Computed properties of Hf2Zr3S10 (C2/m)

Hf2Zr3S10 was derived from Hf2Zr3O10 (C2/m; itself made from ZrO2 by substitution) by replacing O by S.

We optimised the atoms and lattice with plane-wave PBE in VASP, keeping the symmetry. For comparison we relaxed it with the machine-learned potential SevenNet-l3i5.

Computing times, on virtual CPUs of a shared server
Method | k-points | One run
PBE (VASP) | 7×7×7 | 3.6 min on 8 CPUs
SevenNet-l3i5 | n/a | under 1 s on 1 CPU
One run is the wall time to compute the 15-atom cell from scratch, at fixed geometry with those k-points, plus any analysis of its bands, orbitals and charges, which differs between methods.

The cell's proportions changed by 27% as it relaxed. The formation energy's elemental references include the S8 molecule.

data_Hf2Zr3S10
_symmetry_space_group_name_H-M 'C2/m'
_symmetry_Int_Tables_number 12
_cell_length_a 12.876
_cell_length_b 4.591
_cell_length_c 11.697
_cell_angle_alpha 90
_cell_angle_beta 120.27
_cell_angle_gamma 90
loop_
_atom_site_label
_atom_site_fract_x
_atom_site_fract_y
_atom_site_fract_z
S1 0.3238 0 0.466
S2 0.0912 0 0.1428
S3 0.5174 0 0.2439
S4 0.7294 0 0.0572
S5 0.1232 0 0.6532
Zr1 0.1028 0 0.4108
Zr2 0 0.5 0
Hf1 0.3022 0 0.1853

At 0 K, SevenNet-l3i5 finds no imaginary vibration in a supercell of 60 atoms.

Method | Band gap (eV) | Formation energy (eV/atom) | Volume per atom (Å³) | Bulk modulus (GPa)
PBE | 0.34 | −1.266 | 19.91 | n/a
SevenNet-l3i5 | n/a | −1.330 | 19.71 | 104

In PBE the gap is indirect; the valence edge is mainly S p; the conduction edge is mainly Zr d and Hf d.